Relaxed structures: W3MoO12

In W3MoO12 at 6 GPa, every W atom was replaced by Cr or Re. Each began in the structure of W3MoO12, and the atoms and the lattice relaxed at 6 GPa within its symmetry.

W3MoO12 (I4mm), at 6 GPa, relaxed in vdW-DF-cx (SIESTA):
{"group": "I4mm", "cell": {"a": 7.482, "c": 7.784}, "sites": [["Mo", "2a", 0, 0, 0.715], ["O", "2a", 0, 0, 0.4906], ["O", "2a", 0, 0, 0.9894], ["O", "4b", 0, 0.5, 0.0109], ["O", "8d", 0, 0.2496, 0.7493], ["O", "8d", 0, 0.2498, 0.251], ["W", "2a", 0, 0, 0.2151], ["W", "4b", 0, 0.5, 0.2834]]}

Cr3MoO12 (I4mm), at 6 GPa, relaxed in PBEsol (GPAW) (doubtful):
{"group": "I4mm", "cell": {"a": 6.983, "c": 8.02}, "sites": [["Cr", "2a", 0, 0, 0.2083], ["Cr", "4b", 0, 0.5, 0.3015], ["Mo", "2a", 0, 0, 0.6967], ["O", "2a", 0, 0, 0.0108], ["O", "2a", 0, 0, 0.4873], ["O", "4b", 0, 0.5, 0.4964], ["O", "8d", 0, 0.2511, 0.2515], ["O", "8d", 0, 0.2568, 0.7488]]}

Cr3MoO12 (I4mm), at 6 GPa, relaxed in vdW-DF-cx (SIESTA) (doubtful):
{"group": "I4mm", "cell": {"a": 7.008, "c": 8.062}, "sites": [["Cr", "2a", 0, 0, 0.2083], ["Cr", "4b", 0, 0.5, 0.3016], ["Mo", "2a", 0, 0, 0.697], ["O", "2a", 0, 0, 0.0102], ["O", "2a", 0, 0, 0.4853], ["O", "4b", 0, 0.5, 0.4969], ["O", "8d", 0, 0.251, 0.2512], ["O", "8d", 0, 0.2578, 0.7493]]}

Re3MoO12 (I4mm), at 6 GPa, relaxed in PBEsol (GPAW):
{"group": "I4mm", "cell": {"a": 7.447, "c": 7.449}, "sites": [["Mo", "2a", 0, 0, 0.7485], ["O", "2a", 0, 0, 0.0019], ["O", "2a", 0, 0, 0.4972], ["O", "4b", 0, 0.5, 0.0005], ["O", "8d", 0, 0.25, 0.25], ["O", "8d", 0, 0.2524, 0.75], ["Re", "2a", 0, 0, 0.2488], ["Re", "4b", 0, 0.5, 0.2512]]}

Re3MoO12 (I4mm), at 6 GPa, relaxed in vdW-DF-cx (SIESTA):
{"group": "I4mm", "cell": {"a": 7.489, "c": 7.489}, "sites": [["Mo", "2a", 0, 0, 0.7498], ["O", "2a", 0, 0, 0.0024], ["O", "2a", 0, 0, 0.4974], ["O", "4b", 0, 0.5, 0.0001], ["O", "8d", 0, 0.25, 0.25], ["O", "8d", 0, 0.2525, 0.75], ["Re", "2a", 0, 0, 0.2499], ["Re", "4b", 0, 0.5, 0.2501]]}
